Relaxed structures from a DFT study of K on Ga's site in Ga2O3 (C2/m)

They can include metastable forms and reference structures, such as a clean host or a free molecule. Learned potentials proposed many of the starting structures, and made any amorphous part.

A periodic cell (Ga31KO48, charge -1, atomic moments summing to 0.9 μB), relaxed in r2SCAN:
80
Lattice="7.5168 1.5199 -5.6385 -6.1282 7.5993 -0.0024 4.7396 7.5993 5.6432" pbc="T T T"
O 3.404 6.027 -5.305
Ga 5.318 3.001 -4.614
Ga 5.328 6.012 -4.631
O 7.218 3.06 -4.258
O 1.075 7.574 -4.268
Ga 8.245 4.563 -3.974
Ga 2.097 6.074 -4.001
Ga 2.052 9.112 -4.012
O 4.957 4.477 -3.451
O 4.96 1.506 -3.443
O 4.662 7.107 -3.194
O 2.541 3.044 -2.23
O 2.519 6.087 -2.212
O 8.732 7.58 -2.169
O 2.596 9.11 -2.242
O 2.515 12.176 -2.185
Ga 5.466 4.539 -1.694
Ga -0.736 9.136 -1.65
Ga -0.729 6.081 -1.637
Ga 5.428 7.528 -1.585
O 6.387 9.115 -1.567
Ga 5.425 10.705 -1.611
O 0.305 4.572 -1.384
O 0.282 7.612 -1.415
O 0.331 10.623 -1.379
O 6.461 6.047 -1.307
O 6.452 12.189 -1.332
Ga 2.216 4.551 -1.063
Ga 8.338 9.123 -1.077
Ga 2.233 10.634 -1.063
Ga 2.217 1.506 -1.025
Ga 8.351 6.077 -1.011
Ga 2.181 7.614 -1.038
O 4.128 4.601 -0.39
O -2.067 5.873 -0.408
O 10.241 9.107 -0.354
O -2.07 9.32 -0.416
O 4.107 13.666 -0.353
O 4.088 7.624 -0.323
O 4.109 10.658 -0.316
O -4.344 7.595 0.183
O 2.002 3.093 0.319
O 2.092 6.054 0.307
O 8.166 7.614 0.339
O 2.093 9.171 0.312
O 8.151 10.605 0.327
O 2.046 12.16 0.369
Ga 3.947 6.115 1.028
Ga -2.2 10.694 0.995
Ga 3.926 15.19 1.049
Ga 3.939 9.136 1.06
Ga 3.921 12.167 1.071
O 0.04 7.599 1.303
O 5.86 9.113 1.297
O -0.284 4.577 1.426
O 5.849 6.102 1.372
K -2.257 7.589 1.402
O -0.291 10.629 1.401
O 5.826 12.153 1.385
Ga 0.821 6.052 1.674
Ga 6.862 7.607 1.678
Ga 0.805 9.151 1.665
Ga 6.835 10.64 1.652
Ga 0.694 12.164 1.658
O 3.557 4.634 2.172
O 3.561 7.622 2.208
O 3.556 10.646 2.213
O 3.557 13.683 2.21
O -2.852 9.6 2.424
O 1.163 12.155 3.418
O 1.241 15.201 3.42
O 1.21 9.141 3.455
Ga -2.098 12.154 3.94
Ga 4.071 7.599 3.985
Ga 4.049 10.654 3.98
O 5.049 9.139 4.179
O -1.089 13.657 4.2
Ga 0.834 10.655 4.588
Ga 0.828 13.686 4.614
O 2.721 10.588 5.286

A periodic cell (Ga31KO48, charge -2), relaxed in r2SCAN:
80
Lattice="7.5168 1.5199 -5.6385 -6.1282 7.5993 -0.0024 4.7396 7.5993 5.6432" pbc="T T T"
O 3.388 6.033 -5.317
Ga 5.333 3.017 -4.612
Ga 5.33 6.059 -4.594
O 7.237 3.06 -4.25
O 1.097 7.599 -4.252
Ga 8.26 4.563 -3.956
Ga 2.129 6.099 -3.972
Ga 2.109 9.127 -4.012
O 4.979 1.513 -3.451
O 4.957 4.485 -3.448
O 4.661 7.187 -3.261
O 2.5 3.061 -2.251
O 2.43 6.085 -2.18
O 2.557 9.121 -2.222
O 2.481 12.207 -2.164
O 8.781 7.574 -2.132
Ga 5.452 4.577 -1.691
Ga -0.717 6.081 -1.658
Ga 5.389 7.564 -1.675
Ga -0.722 9.17 -1.665
Ga 5.395 10.695 -1.692
O 6.388 9.13 -1.504
O 0.284 4.561 -1.388
O 0.328 10.66 -1.377
O 6.442 12.171 -1.364
O 6.436 6.091 -1.304
O 0.238 7.63 -1.325
Ga 2.202 1.525 -1.053
Ga 2.191 4.556 -1.065
Ga 8.327 9.137 -1.085
Ga 2.229 10.658 -1.065
Ga 8.328 6.094 -0.996
Ga 2.166 7.616 -1.039
O -2.076 5.819 -0.474
O -2.087 9.401 -0.487
O 4.114 4.617 -0.387
O 10.247 9.116 -0.354
O 4.111 13.672 -0.351
O 4.081 7.639 -0.344
O 4.107 10.67 -0.336
O -4.343 7.606 0.15
O 1.983 3.105 0.305
O 2.086 6.066 0.318
O 2.088 9.188 0.316
O 8.154 10.609 0.336
O 8.175 7.625 0.351
O 2.044 12.178 0.382
Ga 3.949 6.125 1.002
Ga 3.945 9.146 1.035
Ga -2.227 10.677 1.011
Ga 3.949 15.204 1.033
Ga 3.936 12.182 1.054
K -2.161 7.612 1.189
O 5.85 9.122 1.311
O -0.262 4.585 1.43
O 5.845 6.108 1.37
O -0.295 10.622 1.385
O 5.837 12.184 1.358
O 0.109 7.607 1.502
Ga 6.818 10.659 1.631
Ga 0.673 12.162 1.648
Ga 0.864 6.033 1.714
Ga 6.855 7.617 1.662
Ga 0.844 9.187 1.7
O 3.559 4.646 2.161
O 3.566 7.631 2.191
O 3.565 10.659 2.2
O 3.578 13.702 2.196
O -2.886 9.552 2.37
O 1.135 12.145 3.406
O 1.226 15.204 3.405
O 1.264 9.178 3.489
Ga -2.107 12.14 3.932
Ga 4.06 7.597 3.97
Ga 4.018 10.657 3.983
O 5.026 9.142 4.179
O -1.104 13.653 4.195
Ga 0.819 10.665 4.617
Ga 0.82 13.681 4.597
O 2.719 10.603 5.313

A periodic cell (Ga63KO96, charge -2), relaxed in r2SCAN:
160
Lattice="0 -12.1589 0 10.8679 0 5.6456 -2.7772 -6.0795 11.2817" pbc="T T T"
O -0.306 -10.619 1.402
O -0.29 -7.602 1.388
O -0.293 -4.558 1.387
O -0.31 -1.54 1.401
Ga 0.684 -12.159 1.631
Ga 0.74 -9.121 1.679
Ga 0.706 -6.079 1.659
Ga 0.735 -3.037 1.678
O 3.577 -7.529 2.178
O 3.578 -4.634 2.181
O 3.265 -10.184 2.422
O 3.273 -1.979 2.424
O 1.176 -12.161 3.42
O 1.162 -6.08 3.44
O 1.045 -9.091 3.478
O 1.044 -3.067 3.477
Ga 4.035 -7.608 3.944
Ga 4.04 -4.557 3.945
Ga 4.018 -10.579 3.996
Ga 4.02 -1.583 4
O 5.003 -12.159 4.141
O 5.066 -9.091 4.336
O 5.035 -6.083 4.27
O 5.065 -3.072 4.346
Ga 0.818 -13.678 4.591
Ga 6.939 -12.159 4.574
Ga 0.824 -10.642 4.587
Ga 6.956 -9.102 4.623
Ga 0.797 -7.586 4.612
Ga 6.936 -6.083 4.606
Ga 0.798 -4.574 4.61
Ga 6.955 -3.06 4.624
O 2.696 -13.675 5.326
O 8.847 -12.162 5.3
O 2.695 -10.64 5.326
O 8.839 -9.109 5.307
O 2.705 -7.605 5.271
O 8.825 -6.083 5.298
O 2.704 -4.551 5.271
O 8.838 -3.056 5.306
O 0.638 -12.159 5.993
O 6.775 -10.654 6.001
O 0.638 -9.116 6.013
O 6.787 -7.594 6.011
O 0.651 -6.079 5.997
O 6.787 -4.569 6.012
O 0.638 -3.04 6.011
O 6.774 -1.505 6.003
Ga 2.522 -12.158 6.7
Ga 8.671 -10.642 6.688
Ga 2.524 -9.118 6.693
Ga 8.681 -7.604 6.697
Ga 2.547 -6.079 6.682
Ga 8.68 -4.563 6.697
Ga 2.526 -3.036 6.692
Ga 8.668 -1.521 6.688
O -1.704 -13.665 6.995
O 4.446 -12.155 6.989
O -1.704 -10.644 6.995
O 4.44 -9.12 7.032
O -1.685 -7.588 6.996
O 4.451 -6.076 7
O -1.684 -4.564 6.993
O 4.44 -3.032 7.038
Ga -0.712 -15.186 7.293
Ga 5.441 -13.672 7.305
Ga -0.701 -12.154 7.297
Ga 5.441 -10.637 7.303
Ga -0.711 -9.122 7.295
Ga 5.438 -7.597 7.303
Ga -0.681 -6.075 7.309
Ga 5.439 -4.554 7.303
O 8.3 -12.16 7.847
O 2.197 -7.597 7.837
O 8.302 -6.083 7.843
O 2.196 -4.558 7.835
O 2.171 -13.676 7.861
O 2.172 -10.639 7.861
O 8.292 -9.123 7.851
O 8.291 -3.041 7.851
O -0.273 -15.176 9.052
O 5.931 -13.668 9.071
O -0.237 -12.157 9.066
O 5.93 -10.645 9.07
O -0.273 -9.143 9.054
O 5.923 -7.585 9.069
O -0.159 -6.081 9.052
O 5.925 -4.571 9.069
Ga 2.653 -13.685 9.63
Ga 8.767 -12.161 9.619
Ga 2.652 -10.63 9.632
Ga 8.807 -9.129 9.612
Ga 2.627 -7.616 9.634
Ga 8.748 -6.083 9.617
Ga 2.627 -4.539 9.632
Ga 8.805 -3.037 9.611
O 3.675 -15.191 9.895
O 9.773 -13.665 9.921
O 3.655 -12.158 9.885
O 9.776 -10.658 9.921
O 3.674 -9.124 9.894
O 9.752 -7.586 9.928
O 3.623 -6.077 9.881
O 9.752 -4.578 9.926
Ga -0.572 -16.724 10.244
Ga 5.577 -15.197 10.22
Ga -0.599 -13.678 10.227
Ga 5.55 -12.157 10.237
Ga -0.602 -10.639 10.23
Ga 5.577 -9.118 10.221
Ga -0.572 -7.597 10.247
Ga 5.524 -6.079 10.253
O 1.274 -16.478 10.832
O 1.275 -7.843 10.834
O 7.468 -15.175 10.912
O 1.312 -13.64 10.915
O 7.433 -12.158 10.921
O 1.313 -10.678 10.917
O 7.469 -9.14 10.912
O 7.431 -6.08 10.926
O -0.998 -6.081 11.45
O -0.792 -15.142 11.598
O 5.385 -13.675 11.626
O -0.769 -12.159 11.608
O 5.384 -10.643 11.626
O -0.793 -9.176 11.601
O 5.444 -7.654 11.601
O 5.445 -4.504 11.6
Ga 1.134 -15.178 12.321
Ga 7.264 -13.675 12.313
Ga 1.159 -12.159 12.284
Ga 7.264 -10.639 12.312
Ga 1.136 -9.144 12.324
Ga 7.289 -7.598 12.314
Ga 7.29 -4.558 12.313
O 3.085 -12.161 12.64
K 1.147 -6.081 12.579
O 3.076 -15.213 12.696
O 3.078 -9.109 12.698
O 3.433 -6.082 12.652
Ga 4.177 -16.679 12.979
Ga 4.06 -13.682 12.951
Ga 4.062 -10.64 12.952
Ga 4.177 -7.643 12.981
O 6.895 -15.193 13.467
O 6.887 -12.158 13.468
O 6.891 -9.124 13.467
O 6.907 -6.078 13.48
O 4.55 -13.672 14.726
O 4.547 -10.651 14.728
O 4.588 -16.684 14.773
O 4.585 -7.636 14.775
Ga 7.366 -15.193 15.246
Ga 7.352 -12.163 15.244
Ga 7.364 -9.132 15.245
Ga 7.405 -6.083 15.264
O 8.37 -16.698 15.476
O 8.352 -13.67 15.525
O 8.35 -10.654 15.524
O 8.369 -7.627 15.478

A periodic cell (Ga63KO96), relaxed in r2SCAN:
160
Lattice="0 -12.1589 0 10.8679 0 5.6456 -2.7772 -6.0795 11.2817" pbc="T T T"
O -0.181 -10.723 1.355
O -0.259 -7.658 1.39
O -0.287 -4.54 1.382
Ga 0.772 -3.004 1.631
O 2.043 -1.317 1.608
Ga 0.812 -9.175 1.696
Ga 0.673 -6.091 1.657
Ga 0.51 -12.271 2.001
O 3.545 -7.543 2.194
O 3.557 -4.587 2.165
O 3.203 -10.245 2.329
O 3.263 -1.817 2.28
O 1.145 -6.08 3.438
O 1.038 -9.108 3.501
O 1.088 -3.048 3.461
O 1.167 -12.137 3.656
Ga 3.945 -10.553 3.944
Ga 4.01 -4.553 3.941
Ga 4.03 -7.593 3.96
O 4.961 -12.116 4.116
Ga 3.975 -1.491 4.058
O 4.993 -3.004 4.205
O 5.036 -9.1 4.299
O 5.021 -6.064 4.269
Ga 6.917 -12.15 4.562
Ga 6.938 -9.119 4.628
Ga 0.785 -7.579 4.603
Ga 6.929 -6.09 4.608
Ga 0.789 -4.565 4.576
Ga 6.916 -3.056 4.607
Ga 0.772 -13.712 4.688
Ga 0.785 -10.607 4.705
O 2.672 -13.692 5.347
O 8.841 -12.164 5.284
O 2.694 -10.627 5.344
O 8.861 -9.149 5.315
O 2.691 -7.602 5.277
O 8.815 -6.095 5.306
O 2.69 -4.559 5.268
O 8.815 -3.055 5.297
O 6.772 -10.665 5.993
O 0.633 -9.116 6.018
O 6.793 -7.615 6.011
O 0.636 -6.085 6.015
O 6.766 -4.562 5.989
O 0.628 -3.051 5.997
O 6.733 -1.504 5.984
O 0.626 -12.172 6.091
Ga 2.517 -12.159 6.737
Ga 8.7 -10.664 6.669
Ga 2.544 -9.121 6.698
Ga 8.705 -7.623 6.698
Ga 2.55 -6.091 6.657
Ga 8.68 -4.567 6.69
Ga 2.53 -3.057 6.705
Ga 8.605 -1.533 6.67
O 4.443 -12.168 6.982
O 4.451 -9.117 7.04
O 4.449 -6.091 7.019
O 4.449 -3.061 6.999
O 10.479 -1.558 7.011
O -1.686 -7.6 7.078
O -1.678 -4.601 7.064
Ga -0.772 -15.175 7.196
Ga -0.76 -9.175 7.22
Ga 5.42 -13.689 7.32
Ga -0.751 -12.177 7.318
Ga 5.44 -10.648 7.298
Ga 5.459 -7.603 7.314
Ga 5.451 -4.575 7.311
Ga -0.656 -6.103 7.355
O 8.331 -12.157 7.846
O 8.34 -9.156 7.84
O 2.168 -7.596 7.834
O 8.324 -6.096 7.844
O 2.168 -4.585 7.824
O 8.239 -3.057 7.836
O 2.202 -13.703 7.868
O 2.195 -10.634 7.867
O -0.273 -15.054 8.936
O -0.245 -9.293 8.951
O 5.949 -13.687 9.073
O -0.235 -12.2 9.06
O 5.929 -10.655 9.07
O 5.934 -7.592 9.086
O 5.92 -4.593 9.083
O -0.25 -6.115 9.204
Ga 2.652 -13.705 9.644
Ga 8.718 -12.16 9.645
Ga 2.686 -10.66 9.621
Ga 8.794 -9.132 9.615
Ga 2.671 -7.64 9.6
Ga 8.747 -6.081 9.627
Ga 2.689 -4.544 9.586
Ga 8.764 -3.04 9.589
O -2.425 -16.739 9.92
O 3.7 -15.199 9.883
O 9.753 -13.67 9.889
O 3.669 -12.188 9.889
O 9.758 -10.667 9.92
O 3.684 -9.142 9.908
O 3.616 -6.096 9.926
O 9.738 -4.563 9.94
Ga -0.511 -16.531 10.017
O -2.435 -7.635 9.969
O 9.735 -7.591 9.964
Ga -0.529 -7.849 10.083
Ga 5.587 -15.214 10.233
Ga -0.622 -13.656 10.244
Ga 5.546 -12.172 10.233
Ga -0.629 -10.747 10.202
Ga 5.585 -9.129 10.227
Ga 5.535 -6.093 10.273
O 1.265 -16.386 10.695
O 1.255 -7.912 10.757
O 7.462 -15.204 10.93
O 1.309 -13.645 10.925
O 7.392 -12.168 10.932
O 1.342 -10.749 10.893
O 7.462 -9.141 10.932
O 7.44 -6.09 10.955
O -0.786 -15.175 11.537
O -0.769 -9.337 11.5
O 5.366 -13.71 11.639
O -0.775 -12.199 11.622
O 5.362 -10.637 11.638
O 5.431 -7.65 11.622
O 5.434 -4.54 11.623
Ga 1.169 -9.251 12.179
K 1.109 -5.994 12.242
Ga 1.135 -15.157 12.304
Ga 7.216 -13.697 12.329
Ga 1.149 -12.179 12.303
Ga 7.217 -10.649 12.335
Ga 7.283 -7.607 12.329
Ga 7.284 -4.585 12.332
O 9.11 -13.662 12.589
O 9.112 -10.684 12.613
O 3.051 -15.233 12.679
O 3.062 -12.175 12.657
O 3.036 -9.107 12.683
O 3.337 -6.092 12.713
Ga 4.149 -16.703 12.983
Ga 4.038 -13.7 12.961
Ga 4.031 -10.647 12.952
Ga 4.148 -7.637 12.982
O 6.92 -15.234 13.497
O 6.832 -12.177 13.471
O 6.909 -9.113 13.5
O 6.93 -6.1 13.519
O 4.533 -13.685 14.734
O 4.509 -10.645 14.725
O 4.578 -16.686 14.768
O 4.558 -7.634 14.772
Ga 7.312 -12.185 15.236
Ga 7.394 -15.228 15.272
Ga 7.371 -9.137 15.278
Ga 7.428 -6.105 15.29
O 8.341 -13.678 15.516
O 8.33 -10.685 15.495

A periodic cell (Ga31KO48), relaxed in HSE06:
80
Lattice="7.5168 1.5199 -5.6385 -6.1282 7.5993 -0.0024 4.7396 7.5993 5.6432" pbc="T T T"
Ga 5.399 5.924 -4.765
Ga 5.388 2.983 -4.66
O 7.398 2.947 -4.304
O 1.039 7.596 -4.279
Ga 8.349 4.505 -3.955
Ga 2.208 6.168 -4.015
O 3.482 7.811 -4.029
Ga 1.94 9.017 -3.632
O 5.01 1.529 -3.473
O 5.047 4.488 -3.51
O 4.668 7.309 -3.381
O 2.533 3.24 -2.385
O 2.467 6.177 -2.173
O 8.687 7.587 -2.154
O 2.438 12.207 -2.151
O 2.532 9.16 -1.97
Ga 5.285 10.729 -1.751
Ga 5.434 4.598 -1.722
Ga -0.684 6.092 -1.714
Ga -0.702 9.204 -1.691
Ga 5.334 7.65 -1.589
O 6.308 9.179 -1.549
O 0.316 4.604 -1.388
O 6.362 6.162 -1.42
O 0.312 10.694 -1.392
O 6.401 12.147 -1.426
Ga 2.28 1.771 -1.312
O 0.221 7.654 -1.35
Ga 2.215 4.668 -1.075
Ga 8.295 9.113 -1.085
Ga 8.29 6.108 -1.031
Ga 2.122 7.623 -0.885
Ga 2.191 10.715 -0.939
O -2.124 9.492 -0.604
O -2.081 5.766 -0.546
O 4.124 4.671 -0.389
O 10.271 9.103 -0.379
O 4.085 13.702 -0.379
O 4.071 7.656 -0.276
O 4.099 10.702 -0.31
O 2.002 3.157 0.24
O 8.197 13.447 0.228
O 8.168 10.568 0.291
O 2.08 6.099 0.38
O 8.141 7.63 0.358
O 2.018 12.202 0.367
O 2.072 9.199 0.453
K -2.261 7.708 0.915
Ga -2.258 10.74 0.996
Ga 3.956 12.212 1.045
Ga 3.916 15.199 0.997
Ga 3.96 6.151 1.06
Ga 3.947 9.171 1.095
O -0.354 10.579 1.328
O 5.857 12.281 1.309
O -0.259 4.509 1.389
O 5.873 6.11 1.398
O -0.043 7.552 1.395
O 5.881 9.139 1.37
Ga 6.789 10.733 1.503
Ga 0.617 12.11 1.564
Ga 0.759 6.018 1.7
Ga 6.861 7.619 1.709
Ga 0.717 9.108 1.697
O 3.613 4.679 2.203
O 3.674 10.69 2.222
O 3.528 13.715 2.179
O 3.667 7.645 2.264
O -2.974 9.544 2.279
O 1.151 11.99 3.293
O 1.201 9.088 3.446
O 1.153 15.196 3.536
Ga 4.144 7.598 4.027
Ga 4.132 10.654 3.981
Ga -2.075 12.168 3.977
O 5.146 9.132 4.275
O -0.999 13.656 4.338
Ga 0.898 13.432 4.414
Ga 0.783 10.538 4.551
O 2.796 10.504 5.245

A periodic cell (Ga31KO48, charge -2), relaxed in HSE06:
80
Lattice="7.5168 1.5199 -5.6385 -6.1282 7.5993 -0.0024 4.7396 7.5993 5.6432" pbc="T T T"
O 3.395 6.018 -5.298
Ga 5.339 3.002 -4.613
Ga 5.33 6.041 -4.591
O 7.245 3.052 -4.259
O 1.101 7.574 -4.267
Ga 8.258 4.555 -3.953
Ga 2.119 6.075 -3.968
Ga 2.078 9.11 -4.018
O 5.002 1.499 -3.452
O 4.988 4.457 -3.448
O 4.7 7.138 -3.233
O 2.495 3.051 -2.238
O 2.423 6.068 -2.177
O 2.55 9.103 -2.233
O 2.465 12.184 -2.16
O 8.728 7.576 -2.139
Ga 5.461 4.563 -1.688
Ga -0.719 6.066 -1.653
Ga -0.723 9.152 -1.659
Ga 5.411 10.698 -1.666
Ga 5.405 7.541 -1.649
O 6.379 9.119 -1.518
O 0.279 4.553 -1.373
O 0.242 7.612 -1.367
O 0.32 10.64 -1.373
O 6.443 6.068 -1.286
O 6.444 12.175 -1.332
Ga 8.323 9.128 -1.068
Ga 2.223 10.635 -1.064
Ga 2.206 1.513 -1.039
Ga 2.193 4.546 -1.048
Ga 8.331 6.078 -0.997
Ga 2.165 7.598 -1.041
O -2.076 5.827 -0.461
O -2.083 9.369 -0.472
O 4.121 4.604 -0.391
O 10.249 9.107 -0.358
O 4.108 13.662 -0.366
O 4.086 7.624 -0.339
O 4.109 10.658 -0.336
O -4.334 7.594 0.166
O 1.993 3.095 0.323
O 2.092 6.052 0.332
O 2.096 9.182 0.319
O 8.152 10.592 0.346
O 8.178 7.617 0.363
O 2.048 12.169 0.392
Ga 3.952 6.119 1.011
Ga 3.947 9.134 1.037
Ga -2.21 10.676 1.016
Ga 3.951 15.185 1.042
Ga 3.933 12.162 1.053
K -2.185 7.596 1.268
O 5.857 9.114 1.315
O -0.255 4.572 1.427
O 5.854 6.107 1.374
O 0.095 7.603 1.394
O -0.275 10.624 1.385
O 5.837 12.162 1.37
Ga 6.821 10.645 1.643
Ga 0.835 6.04 1.703
Ga 6.854 7.61 1.667
Ga 0.826 9.167 1.691
Ga 0.679 12.165 1.653
O 3.593 4.651 2.166
O 3.581 7.63 2.202
O 3.581 10.644 2.206
O 3.594 13.678 2.196
O -2.829 9.576 2.391
O 1.124 12.147 3.413
O 1.219 15.203 3.409
O 1.212 9.156 3.483
Ga -2.09 12.138 3.932
Ga 4.073 7.591 3.977
Ga 4.031 10.646 3.986
O 5.027 9.135 4.197
O -1.102 13.651 4.207
Ga 0.817 10.662 4.613
Ga 0.825 13.683 4.605
O 2.712 10.59 5.297

A periodic cell (Ga31KO48, charge -1, net moment 1 μB), relaxed in HSE06:
80
Lattice="7.5168 1.5199 -5.6385 -6.1282 7.5993 -0.0024 4.7396 7.5993 5.6432" pbc="T T T"
O 3.418 6.025 -5.281
Ga 5.363 5.97 -4.687
Ga 5.33 3.001 -4.613
O 7.232 3.067 -4.264
O 1.083 7.578 -4.267
Ga 8.261 4.564 -3.96
Ga 2.076 6.067 -4.009
Ga 2.052 9.121 -4.017
O 4.997 4.504 -3.455
O 4.988 1.507 -3.449
O 4.655 7.129 -3.168
O 2.53 3.051 -2.237
O 2.593 6.106 -2.239
O 8.718 7.579 -2.16
O 2.573 9.104 -2.244
O 2.454 12.184 -2.167
Ga 5.474 4.534 -1.682
Ga -0.727 6.07 -1.653
Ga -0.73 9.13 -1.653
Ga 5.402 10.725 -1.655
O 6.378 9.13 -1.554
Ga 5.456 7.558 -1.498
O 0.319 4.578 -1.403
O 0.27 7.599 -1.415
O 0.321 10.618 -1.382
O 6.444 6.06 -1.314
O 6.44 12.194 -1.319
Ga 2.233 4.554 -1.067
Ga 8.344 9.131 -1.082
Ga 2.227 10.635 -1.067
Ga 2.22 1.511 -1.02
Ga 8.344 6.08 -1.007
Ga 2.168 7.618 -1.043
O 4.134 4.597 -0.387
O -2.064 5.836 -0.429
O 10.247 9.11 -0.36
O -2.069 9.325 -0.436
O 4.105 13.668 -0.364
O 4.079 7.628 -0.315
O 4.105 10.658 -0.329
O -4.333 7.586 0.188
O 1.996 3.103 0.317
O 2.098 6.057 0.293
O 8.165 7.622 0.348
O 2.095 9.179 0.316
O 8.159 10.607 0.34
O 2.041 12.17 0.383
Ga 3.954 6.116 1.033
Ga -2.205 10.669 1.022
Ga 3.933 15.189 1.043
Ga 3.938 9.147 1.063
Ga 3.919 12.168 1.055
K -2.218 7.562 1.345
O 0.072 7.601 1.344
O 5.861 9.112 1.305
O -0.273 4.587 1.423
O 5.859 6.113 1.369
O -0.279 10.637 1.395
O 5.825 12.15 1.388
Ga 6.831 10.639 1.646
Ga 0.841 6.054 1.676
Ga 6.864 7.613 1.686
Ga 0.804 9.163 1.669
Ga 0.687 12.17 1.661
O 3.57 4.651 2.165
O 3.569 7.63 2.207
O 3.572 10.654 2.212
O 3.571 13.682 2.2
O -2.834 9.581 2.398
O 1.135 12.158 3.424
O 1.236 15.202 3.424
O 1.197 9.152 3.463
Ga -2.1 12.152 3.93
Ga 4.074 7.598 3.978
Ga 4.076 10.654 3.972
O 5.05 9.132 4.184
O -1.099 13.657 4.205
Ga 0.815 10.656 4.59
Ga 0.819 13.69 4.61
O 2.729 10.575 5.263

A periodic cell (Ga31KO48), relaxed in DD-RSH-CAM:
80
Lattice="7.5168 1.5199 -5.6385 -6.1282 7.5993 -0.0024 4.7396 7.5993 5.6432" pbc="T T T"
Ga 5.389 5.918 -4.777
Ga 5.396 2.983 -4.667
O 7.407 2.948 -4.3
O 1.05 7.595 -4.297
Ga 8.321 4.52 -3.964
Ga 2.211 6.176 -4.01
O 3.485 7.796 -3.977
Ga 1.93 9.011 -3.63
O 5.068 1.529 -3.477
O 5.076 4.485 -3.513
O 4.66 7.298 -3.373
O 2.501 3.241 -2.377
O 2.426 6.175 -2.166
O 8.656 7.584 -2.15
O 2.425 12.205 -2.162
O 2.462 9.156 -1.955
Ga 5.43 4.598 -1.721
Ga -0.681 6.087 -1.719
Ga -0.702 9.205 -1.685
Ga 5.306 10.723 -1.741
Ga 5.337 7.638 -1.588
O 6.301 9.168 -1.524
O 0.306 4.6 -1.377
O 6.359 6.154 -1.413
O 0.299 10.7 -1.379
O 6.396 12.15 -1.405
Ga 2.272 1.773 -1.313
O 0.199 7.65 -1.33
Ga 2.203 4.669 -1.063
Ga 8.294 9.112 -1.079
Ga 8.292 6.104 -1.034
Ga 2.109 7.62 -0.876
Ga 2.183 10.721 -0.939
O -2.093 5.758 -0.567
O -2.135 9.483 -0.61
O 4.109 4.671 -0.402
O 10.27 9.106 -0.388
O 4.082 13.702 -0.395
O 4.063 7.655 -0.286
O 4.091 10.703 -0.322
O 8.203 13.454 0.236
O 2.009 3.163 0.26
O 8.178 10.568 0.303
O 2.082 6.104 0.392
O 8.155 7.633 0.367
O 2.028 12.204 0.365
O 2.084 9.202 0.47
K -2.248 7.687 0.914
Ga -2.253 10.74 0.995
Ga 3.973 12.211 1.033
Ga 3.927 15.196 0.99
Ga 3.966 6.152 1.052
Ga 3.951 9.169 1.089
O -0.345 10.586 1.317
O 5.872 12.282 1.303
O -0.267 4.525 1.384
O 5.883 6.115 1.378
O -0.031 7.565 1.42
O 5.886 9.147 1.359
Ga 6.793 10.736 1.508
Ga 0.618 12.115 1.548
Ga 0.756 6.025 1.702
Ga 6.853 7.627 1.696
Ga 0.723 9.124 1.702
O 3.651 4.681 2.195
O 3.708 10.692 2.213
O 3.571 13.71 2.169
O 3.701 7.644 2.259
O -2.91 9.537 2.283
O 1.112 11.984 3.283
O 1.161 9.094 3.459
O 1.125 15.197 3.523
Ga 4.149 7.599 4.023
Ga 4.131 10.654 3.976
Ga -2.069 12.167 3.971
O 5.14 9.133 4.277
O -1 13.658 4.324
Ga 0.893 13.427 4.391
Ga 0.772 10.542 4.565
O 2.795 10.503 5.237

A periodic cell (Ga31KO48, charge -2), relaxed in DD-RSH-CAM:
80
Lattice="7.5168 1.5199 -5.6385 -6.1282 7.5993 -0.0024 4.7396 7.5993 5.6432" pbc="T T T"
O 3.397 6.013 -5.287
Ga 5.344 3.002 -4.619
Ga 5.331 6.037 -4.595
O 7.25 3.051 -4.27
O 1.102 7.572 -4.276
Ga 8.252 4.553 -3.956
Ga 2.11 6.073 -3.968
Ga 2.067 9.108 -4.022
O 5.038 1.498 -3.456
O 5.028 4.455 -3.453
O 4.742 7.136 -3.231
O 2.458 3.054 -2.236
O 2.404 6.071 -2.177
O 2.508 9.101 -2.231
O 2.45 12.176 -2.162
O 8.694 7.573 -2.136
Ga 5.465 4.563 -1.687
Ga -0.717 6.061 -1.653
Ga -0.717 9.154 -1.66
Ga 5.415 10.7 -1.657
Ga 5.412 7.537 -1.64
O 6.371 9.119 -1.495
O 0.275 4.553 -1.365
O 0.232 7.61 -1.354
O 0.317 10.641 -1.367
O 6.444 6.063 -1.279
O 6.438 12.177 -1.316
Ga 8.321 9.127 -1.063
Ga 2.217 10.633 -1.06
Ga 2.197 1.516 -1.037
Ga 2.188 4.548 -1.043
Ga 8.33 6.074 -0.997
Ga 2.16 7.596 -1.036
O -2.088 5.811 -0.481
O -2.092 9.385 -0.494
O 4.115 4.607 -0.401
O 10.243 9.107 -0.367
O 4.102 13.661 -0.376
O 4.081 7.621 -0.344
O 4.1 10.659 -0.343
O -4.335 7.594 0.169
O 1.998 3.101 0.333
O 2.1 6.049 0.341
O 2.103 9.184 0.329
O 8.184 7.614 0.372
O 8.158 10.59 0.359
O 2.054 12.171 0.399
Ga 3.956 6.119 1.006
Ga 3.95 9.135 1.03
Ga -2.206 10.681 1.01
Ga 3.938 12.161 1.047
Ga 3.954 15.184 1.036
K -2.169 7.596 1.246
O 5.859 9.116 1.313
O -0.246 4.57 1.416
O 5.858 6.108 1.363
O 0.117 7.604 1.407
O -0.264 10.627 1.373
O 5.84 12.161 1.365
Ga 6.815 10.644 1.643
Ga 0.676 12.169 1.65
Ga 0.834 6.038 1.703
Ga 6.848 7.611 1.66
Ga 0.826 9.172 1.693
O 3.634 4.654 2.162
O 3.616 7.632 2.198
O 3.616 10.644 2.205
O 3.628 13.677 2.192
O -2.787 9.579 2.39
O 1.083 12.147 3.415
O 1.179 15.206 3.407
O 1.174 9.159 3.489
Ga -2.083 12.138 3.934
Ga 4.075 7.594 3.977
Ga 4.035 10.647 3.989
O 5.016 9.135 4.213
O -1.113 13.653 4.218
Ga 0.809 10.664 4.62
Ga 0.813 13.683 4.607
O 2.703 10.589 5.288
